Relaxed structures: CaHfF6

In CaHfF6, every Ca atom was replaced by Mg or Sr. Each began in the structure of CaHfF6, and the atoms and the lattice relaxed within its symmetry.

CaHfF6 (Fm-3m), relaxed in SCAN+rVV10 (VASP):
{"group": "Fm-3m", "cell": {"a": 8.457}, "sites": [["Ca", "4a", 0, 0, 0], ["F", "24e", 0, 0, 0.2656], ["Hf", "4b", 0, 0, 0.5]]}

MgHfF6 (Fm-3m), relaxed in r2SCAN (our DFT code):
{"group": "Fm-3m", "cell": {"a": 7.952}, "sites": [["F", "24e", 0, 0, 0.2486], ["Hf", "4b", 0, 0, 0.5], ["Mg", "4a", 0, 0, 0]]}

MgHfF6 (Fm-3m), relaxed in SCAN+rVV10 (VASP):
{"group": "Fm-3m", "cell": {"a": 7.871}, "sites": [["F", "24e", 0, 0, 0.2485], ["Hf", "4b", 0, 0, 0.5], ["Mg", "4a", 0, 0, 0]]}

SrHfF6 (Fm-3m), relaxed in SCAN+rVV10 (VASP):
{"group": "Fm-3m", "cell": {"a": 8.775}, "sites": [["F", "24e", 0, 0, 0.2739], ["Hf", "4b", 0, 0, 0.5], ["Sr", "4a", 0, 0, 0]]}

SrHfF6 (Fm-3m), held on the lattice of CaHfF6, relaxed in r2SCAN (our DFT code):
{"group": "Fm-3m", "cell": {"a": 8.506}, "sites": [["F", "24e", 0, 0, 0.2688], ["Hf", "4b", 0, 0, 0.5], ["Sr", "4a", 0, 0, 0]]}

SrHfF6 (Fm-3m), held on the lattice of CaHfF6, relaxed in PBEsol (Quantum ESPRESSO):
{"group": "Fm-3m", "cell": {"a": 8.483}, "sites": [["F", "24e", 0, 0, 0.2685], ["Hf", "4b", 0, 0, 0.5], ["Sr", "4a", 0, 0, 0]]}

SrHfF6 (Fm-3m), held on the lattice of CaHfF6, relaxed in SCAN+rVV10 (VASP):
{"group": "Fm-3m", "cell": {"a": 8.457}, "sites": [["F", "24e", 0, 0, 0.2696], ["Hf", "4b", 0, 0, 0.5], ["Sr", "4a", 0, 0, 0]]}
